Relaxed structures: HfTaAg

Films of HfTaAg were cut with (001), (100), (110) or (101) faces. Each has the bulk's composition, and bare surfaces. The in-plane lattice was held at the bulk's, and all atoms relaxed.

HfTaAg (P4/nmm), relaxed in r2SCAN+D3(BJ):
{"group": "P4/nmm", "origin": 2, "cell": {"a": 3.397, "c": 9.627}, "sites": [["Ag", "2c", 0.25, 0.25, 0.0773], ["Hf", "2c", 0.25, 0.25, 0.7549], ["Ta", "2c", 0.25, 0.25, 0.4229]]}

The (001) surface of HfTaAg (P4/nmm), 9.6 Å film, relaxed in r2SCAN:
6
Lattice="3.4147 0 0 0 3.4147 0 0 0 21.1271" pbc="T T F"
Ta 1.707 0 6.568
Hf 0 1.707 8.179
Ag 1.707 0 9.827
Ag 0 1.707 11.3
Hf 1.707 0 12.948
Ta 0 1.707 14.559

The (001) surface of HfTaAg (P4/nmm), 9.6 Å film, relaxed in PBEsol:
6
Lattice="3.3841 0 0 0 3.3841 0 0 0 21.1271" pbc="T T F"
Ta 1.692 0 6.599
Hf 0 1.692 8.2
Ag 1.692 0 9.833
Ag 0 1.692 11.295
Hf 1.692 0 12.927
Ta 0 1.692 14.528

The (001) surface of HfTaAg (P4/nmm), 9.6 Å film, relaxed in r2SCAN+D3(BJ):
6
Lattice="3.397 0 0 0 3.397 0 0 0 21.1271" pbc="T T F"
Ta 1.698 0 6.559
Hf 0 1.698 8.185
Ag 1.698 0 9.83
Ag 0 1.698 11.297
Hf 1.698 0 12.942
Ta 0 1.698 14.568

The (100) surface of HfTaAg (P4/nmm), 13.5 Å film, relaxed in r2SCAN:
24
Lattice="3.4147 0 0 0 9.6839 0 0 0 24.8447" pbc="T T F"
Ag 0 0.794 6.39
Hf 0 7.14 6.579
Ta 0 4.09 6.683
Ag 1.707 8.936 8.043
Hf 1.707 2.343 8.132
Ta 1.707 5.577 8.179
Ta 0 4.057 9.839
Ag 0 0.721 9.867
Hf 0 7.338 9.878
Hf 1.707 2.374 11.57
Ta 1.707 5.582 11.585
Ag 1.707 8.934 11.588
Ag 0 0.75 13.257
Ta 0 4.102 13.26
Hf 0 7.31 13.275
Hf 1.707 2.345 14.967
Ta 1.707 5.627 15.006
Ag 1.707 8.963 14.978
Ta 0 4.107 16.665
Hf 0 7.341 16.712
Ag 0 0.748 16.802
Ta 1.707 5.594 18.161
Hf 1.707 2.544 18.266
Ag 1.707 8.89 18.454

The (100) surface of HfTaAg (P4/nmm), 13.5 Å film, relaxed in PBEsol:
24
Lattice="3.3841 0 0 0 9.6147 0 0 0 24.8447" pbc="T T F"
Ag 0 0.786 6.443
Hf 0 7.085 6.613
Ta 0 4.054 6.724
Ag 1.692 8.868 8.082
Hf 1.692 2.318 8.168
Ta 1.692 5.539 8.217
Ag 0 0.712 9.884
Ta 0 4.028 9.865
Hf 0 7.288 9.894
Hf 1.692 2.35 11.579
Ta 1.692 5.545 11.597
Ag 1.692 8.873 11.594
Ta 0 4.069 13.248
Ag 0 0.742 13.251
Hf 0 7.264 13.266
Hf 1.692 2.327 14.951
Ta 1.692 5.586 14.98
Ag 1.692 8.903 14.961
Ta 0 4.076 16.628
Hf 0 7.297 16.677
Ag 0 0.746 16.763
Ta 1.692 5.561 18.121
Hf 1.692 2.529 18.231
Ag 1.692 8.829 18.402

The (100) surface of HfTaAg (P4/nmm), 13.5 Å film, relaxed in r2SCAN+D3(BJ):
24
Lattice="3.397 0 0 0 9.6245 0 0 0 24.8447" pbc="T T F"
Ag 0 0.779 6.393
Hf 0 7.103 6.58
Ta 0 4.059 6.687
Hf 1.698 2.319 8.141
Ag 1.698 8.881 8.063
Ta 1.698 5.546 8.189
Ta 0 4.031 9.844
Ag 0 0.716 9.879
Hf 0 7.295 9.886
Hf 1.698 2.355 11.572
Ta 1.698 5.55 11.587
Ag 1.698 8.878 11.593
Ag 0 0.746 13.252
Ta 0 4.074 13.257
Hf 0 7.269 13.273
Hf 1.698 2.329 14.959
Ta 1.698 5.594 15
Ag 1.698 8.909 14.966
Ta 0 4.078 16.656
Hf 0 7.306 16.703
Ag 0 0.743 16.781
Ta 1.698 5.565 18.158
Hf 1.698 2.521 18.265
Ag 1.698 8.845 18.452

The (110) surface of HfTaAg (P4/nmm), 14.4 Å film, relaxed in r2SCAN:
36
Lattice="9.6839 0 0 0 4.8292 0 0 0 24.965" pbc="T T F"
Ag 8.894 1.207 6.425
Ag 0.79 3.622 6.425
Hf 2.454 1.207 6.493
Hf 7.23 3.622 6.493
Ta 5.503 1.207 6.602
Ta 4.181 3.622 6.602
Ag 0.756 1.207 8.833
Hf 7.318 1.207 8.84
Hf 2.366 3.622 8.84
Ag 8.928 3.622 8.833
Ta 4.067 1.207 8.898
Ta 5.617 3.622 8.898
Hf 2.375 1.207 11.289
Ta 5.596 1.207 11.29
Ag 8.944 1.207 11.263
Ag 0.74 3.622 11.263
Ta 4.088 3.622 11.29
Hf 7.309 3.622 11.289
Ag 0.74 1.207 13.702
Ta 4.088 1.207 13.675
Hf 7.309 1.207 13.676
Hf 2.375 3.622 13.676
Ta 5.596 3.622 13.675
Ag 8.944 3.622 13.702
Hf 2.366 1.207 16.125
Ta 5.617 1.207 16.067
Ag 8.928 1.207 16.132
Ag 0.756 3.622 16.132
Ta 4.067 3.622 16.067
Hf 7.318 3.622 16.125
Ta 4.181 1.207 18.363
Ta 5.503 3.622 18.363
Ag 0.79 1.207 18.54
Hf 7.23 1.207 18.472
Hf 2.454 3.622 18.472
Ag 8.894 3.622 18.54

The (110) surface of HfTaAg (P4/nmm), 14.4 Å film, relaxed in PBEsol:
36
Lattice="9.6147 0 0 0 4.7859 0 0 0 24.965" pbc="T T F"
Hf 2.423 1.196 6.536
Ag 8.839 1.196 6.478
Ag 0.776 3.589 6.478
Hf 7.192 3.589 6.536
Ta 5.479 1.196 6.662
Ta 4.136 3.589 6.662
Ag 0.75 1.196 8.863
Ta 4.036 1.196 8.932
Hf 7.275 1.196 8.871
Hf 2.34 3.589 8.871
Ta 5.579 3.589 8.932
Ag 8.865 3.589 8.863
Hf 2.351 1.196 11.301
Ta 5.557 1.196 11.296
Ag 8.883 1.196 11.273
Ag 0.732 3.589 11.273
Ta 4.058 3.589 11.296
Hf 7.264 3.589 11.301
Ag 0.732 1.196 13.692
Ta 4.058 1.196 13.669
Hf 7.264 1.196 13.664
Hf 2.351 3.589 13.664
Ta 5.557 3.589 13.669
Ag 8.883 3.589 13.692
Ta 5.579 1.196 16.033
Ta 4.036 3.589 16.033
Hf 2.34 1.196 16.094
Ag 8.865 1.196 16.102
Ag 0.75 3.589 16.102
Hf 7.275 3.589 16.094
Ta 4.136 1.196 18.303
Ta 5.479 3.589 18.303
Hf 7.192 1.196 18.429
Hf 2.423 3.589 18.429
Ag 0.776 1.196 18.487
Ag 8.839 3.589 18.487

The (110) surface of HfTaAg (P4/nmm), 14.4 Å film, relaxed in r2SCAN+D3(BJ):
36
Lattice="9.6245 0 0 0 4.8041 0 0 0 24.965" pbc="T T F"
Ag 8.843 1.201 6.441
Ag 0.781 3.603 6.441
Hf 2.427 1.201 6.503
Hf 7.197 3.603 6.503
Ta 5.474 1.201 6.615
Ta 4.15 3.603 6.615
Ag 0.75 1.201 8.851
Ta 4.04 1.201 8.911
Hf 7.278 1.201 8.854
Hf 2.346 3.603 8.854
Ta 5.584 3.603 8.911
Ag 8.874 3.603 8.851
Hf 2.356 1.201 11.294
Ta 5.564 1.201 11.294
Ag 8.889 1.201 11.269
Ag 0.735 3.603 11.269
Ta 4.061 3.603 11.294
Hf 7.269 3.603 11.294
Ag 0.735 1.201 13.696
Ta 4.061 1.201 13.671
Hf 7.269 1.201 13.671
Hf 2.356 3.603 13.671
Ta 5.564 3.603 13.671
Ag 8.889 3.603 13.696
Hf 2.346 1.201 16.111
Ta 5.584 1.201 16.054
Ag 8.874 1.201 16.114
Ag 0.75 3.603 16.114
Ta 4.04 3.603 16.054
Hf 7.278 3.603 16.111
Ta 4.15 1.201 18.35
Ta 5.474 3.603 18.35
Ag 0.781 1.201 18.524
Hf 7.197 1.201 18.462
Hf 2.427 3.603 18.462
Ag 8.843 3.603 18.524

The (101) surface of HfTaAg (P4/nmm), 12.8 Å film, relaxed in r2SCAN:
24
Lattice="10.2683 0 0 0 3.4147 0 0 0 24.6666" pbc="T T F"
Ag 8.945 0 6.387
Ta 3.917 1.707 6.749
Hf 1.764 0 7.501
Hf 6.842 1.707 7.515
Ag 9.826 1.707 8.457
Ta 4.759 0 8.626
Ag 7.848 0 9.642
Ta 2.739 1.707 9.645
Hf 0.558 0 10.659
Hf 5.787 1.707 10.808
Ag 8.709 1.707 11.737
Ta 3.566 0 11.827
Ta 1.608 1.707 12.839
Ag 6.734 0 12.929
Hf 9.656 0 13.859
Hf 4.616 1.707 14.008
Ta 2.435 0 15.022
Ag 7.595 1.707 15.024
Ta 0.416 1.707 16.041
Ag 5.617 0 16.21
Hf 8.601 0 17.151
Hf 3.41 1.707 17.165
Ta 1.257 0 17.918
Ag 6.498 1.707 18.279

The (101) surface of HfTaAg (P4/nmm), 12.8 Å film, relaxed in PBEsol:
24
Lattice="10.1929 0 0 0 3.3841 0 0 0 24.6666" pbc="T T F"
Ag 8.896 0 6.445
Ta 3.904 1.692 6.796
Hf 1.746 0 7.527
Hf 6.801 1.692 7.54
Ag 9.758 1.692 8.49
Ta 4.728 0 8.672
Ag 7.79 0 9.655
Ta 2.71 1.692 9.666
Hf 0.543 0 10.67
Hf 5.748 1.692 10.827
Ag 8.637 1.692 11.736
Ta 3.54 0 11.834
Ta 1.597 1.692 12.833
Ag 6.692 0 12.931
Hf 9.581 0 13.84
Hf 4.594 1.692 13.996
Ta 2.426 0 15.001
Ag 7.539 1.692 15.012
Ta 0.409 1.692 15.994
Ag 5.571 0 16.177
Hf 8.528 0 17.127
Hf 3.391 1.692 17.14
Ta 1.232 0 17.871
Ag 6.433 1.692 18.222

The (101) surface of HfTaAg (P4/nmm), 12.8 Å film, relaxed in r2SCAN+D3(BJ):
24
Lattice="10.2064 0 0 0 3.397 0 0 0 24.6666" pbc="T T F"
Ag 8.911 0 6.393
Ta 3.904 1.698 6.751
Hf 1.75 0 7.501
Hf 6.814 1.698 7.523
Ag 9.77 1.698 8.472
Ta 4.734 0 8.637
Ta 2.72 1.698 9.649
Ag 7.805 0 9.655
Hf 0.551 0 10.665
Hf 5.756 1.698 10.811
Ag 8.656 1.698 11.743
Ta 3.547 0 11.827
Ta 1.597 1.698 12.84
Ag 6.693 0 12.923
Hf 9.594 0 13.855
Hf 4.592 1.698 14.002
Ta 2.423 0 15.017
Ag 7.544 1.698 15.011
Ta 0.409 1.698 16.029
Ag 5.58 0 16.195
Hf 8.536 0 17.143
Hf 3.393 1.698 17.165
Ta 1.239 0 17.916
Ag 6.439 1.698 18.273
